Relaxed structures: YRuGa3

In YRuGa3, one Ga atom in 18 (14-fold site) was replaced by Al, Ge or Pb. All runs used one cell of 30 atoms, in which the atoms and the lattice relaxed.

YRuGa3 (Pm-3m), relaxed in r2SCAN:
{"group": "Pm-3m", "cell": {"a": 6.389}, "sites": [["Ga", "1b", 0.5, 0.5, 0.5], ["Ga", "8g", 0.2084, 0.2084, 0.2084], ["Ru", "3d", 0, 0, 0.5], ["Y", "3c", 0, 0.5, 0.5]]}

YRuGa3 (Pm-3m), relaxed in PBEsol:
{"group": "Pm-3m", "cell": {"a": 6.345}, "sites": [["Ga", "1b", 0.5, 0.5, 0.5], ["Ga", "8g", 0.2098, 0.2098, 0.2098], ["Ru", "3d", 0, 0, 0.5], ["Y", "3c", 0, 0.5, 0.5]]}

YRuGa3 (Pm-3m), relaxed in r2SCAN+rVV10:
{"group": "Pm-3m", "cell": {"a": 6.367}, "sites": [["Ga", "1b", 0.5, 0.5, 0.5], ["Ga", "8g", 0.2087, 0.2087, 0.2087], ["Ru", "3d", 0, 0, 0.5], ["Y", "3c", 0, 0.5, 0.5]]}

YRuGa3 (Pm-3m), relaxed in HSE06:
{"group": "Pm-3m", "cell": {"a": 6.384}, "sites": [["Ga", "1b", 0.5, 0.5, 0.5], ["Ga", "8g", 0.2091, 0.2091, 0.2091], ["Ru", "3d", 0, 0, 0.5], ["Y", "3c", 0, 0.5, 0.5]]}

Al substituting for Ga (14-fold site) in YRuGa3 (Pm-3m), 1 in 18, relaxed in r2SCAN:
{"group": "Fm-3m", "cell": {"a": 12.775}, "sites": [["Al", "4a", 0, 0, 0], ["Ga", "4b", 0, 0, 0.5], ["Ga", "32f", 0.1426, 0.1426, 0.1426], ["Ga", "32f", 0.1485, 0.1485, 0.3515], ["Ru", "24d", 0, 0.25, 0.25], ["Y", "24e", 0, 0, 0.2567]]}

Al substituting for Ga (14-fold site) in YRuGa3 (Pm-3m), 1 in 18, relaxed in PBEsol:
{"group": "Fm-3m", "cell": {"a": 12.688}, "sites": [["Al", "4a", 0, 0, 0], ["Ga", "4b", 0, 0, 0.5], ["Ga", "32f", 0.1415, 0.1415, 0.1415], ["Ga", "32f", 0.1483, 0.1483, 0.3517], ["Ru", "24d", 0, 0.25, 0.25], ["Y", "24e", 0, 0, 0.2578]]}

Al substituting for Ga (14-fold site) in YRuGa3 (Pm-3m), 1 in 18, relaxed in r2SCAN+rVV10:
{"group": "Fm-3m", "cell": {"a": 12.731}, "sites": [["Al", "4a", 0, 0, 0], ["Ga", "4b", 0, 0, 0.5], ["Ga", "32f", 0.1423, 0.1423, 0.1423], ["Ga", "32f", 0.1485, 0.1485, 0.3515], ["Ru", "24d", 0, 0.25, 0.25], ["Y", "24e", 0, 0, 0.2572]]}

Al substituting for Ga (14-fold site) in YRuGa3 (Pm-3m), 1 in 18, relaxed in HSE06:
{"group": "Fm-3m", "cell": {"a": 12.767}, "sites": [["Al", "4a", 0, 0, 0], ["Ga", "4b", 0, 0, 0.5], ["Ga", "32f", 0.1427, 0.1427, 0.1427], ["Ga", "32f", 0.1478, 0.1478, 0.3522], ["Ru", "24d", 0, 0.25, 0.25], ["Y", "24e", 0, 0, 0.2558]]}

Ge substituting for Ga (14-fold site) in YRuGa3 (Pm-3m), 1 in 18, relaxed in r2SCAN:
{"group": "Fm-3m", "cell": {"a": 12.765}, "sites": [["Ga", "4b", 0, 0, 0.5], ["Ga", "32f", 0.1391, 0.1391, 0.3609], ["Ga", "32f", 0.1528, 0.1528, 0.1528], ["Ge", "4a", 0, 0, 0], ["Ru", "24d", 0, 0.25, 0.25], ["Y", "24e", 0, 0, 0.2329]]}

Ge substituting for Ga (14-fold site) in YRuGa3 (Pm-3m), 1 in 18, relaxed in PBEsol:
{"group": "Fm-3m", "cell": {"a": 12.674}, "sites": [["Ga", "4b", 0, 0, 0.5], ["Ga", "32f", 0.1377, 0.1377, 0.3623], ["Ga", "32f", 0.1527, 0.1527, 0.1527], ["Ge", "4a", 0, 0, 0], ["Ru", "24d", 0, 0.25, 0.25], ["Y", "24e", 0, 0, 0.2321]]}

Ge substituting for Ga (14-fold site) in YRuGa3 (Pm-3m), 1 in 18, relaxed in r2SCAN+rVV10:
{"group": "Fm-3m", "cell": {"a": 12.719}, "sites": [["Ga", "4b", 0, 0, 0.5], ["Ga", "32f", 0.1388, 0.1388, 0.3612], ["Ga", "32f", 0.1528, 0.1528, 0.1528], ["Ge", "4a", 0, 0, 0], ["Ru", "24d", 0, 0.25, 0.25], ["Y", "24e", 0, 0, 0.2329]]}

Ge substituting for Ga (14-fold site) in YRuGa3 (Pm-3m), 1 in 18, relaxed in HSE06:
{"group": "Fm-3m", "cell": {"a": 12.751}, "sites": [["Ga", "4b", 0, 0, 0.5], ["Ga", "32f", 0.1383, 0.1383, 0.3617], ["Ga", "32f", 0.1531, 0.1531, 0.1531], ["Ge", "4a", 0, 0, 0], ["Ru", "24d", 0, 0.25, 0.25], ["Y", "24e", 0, 0, 0.2317]]}

Pb substituting for Ga (14-fold site) in YRuGa3 (Pm-3m), 1 in 18, relaxed in r2SCAN:
{"group": "Fm-3m", "cell": {"a": 12.824}, "sites": [["Ga", "4b", 0, 0, 0.5], ["Ga", "32f", 0.146, 0.146, 0.354], ["Ga", "32f", 0.1472, 0.1472, 0.1472], ["Pb", "4a", 0, 0, 0], ["Ru", "24d", 0, 0.25, 0.25], ["Y", "24e", 0, 0, 0.254]]}

Pb substituting for Ga (14-fold site) in YRuGa3 (Pm-3m), 1 in 18, relaxed in PBEsol:
{"group": "Fm-3m", "cell": {"a": 12.737}, "sites": [["Ga", "4b", 0, 0, 0.5], ["Ga", "32f", 0.1453, 0.1453, 0.3547], ["Ga", "32f", 0.1464, 0.1464, 0.1464], ["Pb", "4a", 0, 0, 0], ["Ru", "24d", 0, 0.25, 0.25], ["Y", "24e", 0, 0, 0.2541]]}

Pb substituting for Ga (14-fold site) in YRuGa3 (Pm-3m), 1 in 18, relaxed in r2SCAN+rVV10:
{"group": "Fm-3m", "cell": {"a": 12.779}, "sites": [["Ga", "4b", 0, 0, 0.5], ["Ga", "32f", 0.1458, 0.1458, 0.3542], ["Ga", "32f", 0.1471, 0.1471, 0.1471], ["Pb", "4a", 0, 0, 0], ["Ru", "24d", 0, 0.25, 0.25], ["Y", "24e", 0, 0, 0.2538]]}

Pb substituting for Ga (14-fold site) in YRuGa3 (Pm-3m), 1 in 18, relaxed in HSE06:
{"group": "Fm-3m", "cell": {"a": 12.811}, "sites": [["Ga", "4b", 0, 0, 0.5], ["Ga", "32f", 0.145, 0.145, 0.355], ["Ga", "32f", 0.1474, 0.1474, 0.1474], ["Pb", "4a", 0, 0, 0], ["Ru", "24d", 0, 0.25, 0.25], ["Y", "24e", 0, 0, 0.2522]]}
